Relaxed structures: InCu7O4

One point defect at a time was put into InCu7O4: Cu vacancy (site 3 of 4); In-on-Cu antisite (site 3 of 4). The perfect cell has 24 atoms. Its lattice was held, and the atoms relaxed.

A neutral In-on-Cu antisite (site 3 of 4) in InCu7O4 (C2/m), 24-atom cell, relaxed in PBE:
{"group": "C2/m", "cell": {"a": 18.512, "b": 6.056, "c": 6.414, "beta": 100.67}, "sites": [["Cu", "2a", 0, 0, 0], ["Cu", "2c", 0, 0, 0.5], ["Cu", "2d", 0, 0.5, 0.5], ["Cu", "4i", 0.2361, 0.5, 0.7264], ["Cu", "8j", 0.1074, 0.2529, 0.8203], ["Cu", "8j", 0.1315, 0.251, 0.3877], ["In", "2b", 0, 0.5, 0], ["In", "4i", 0.244, 0, 0.7879], ["O", "4i", 0.0498, 0, 0.7758], ["O", "4i", 0.075, 0.5, 0.3461], ["O", "4i", 0.1643, 0.5, 0.8915], ["O", "4i", 0.1874, 0, 0.4168]]}
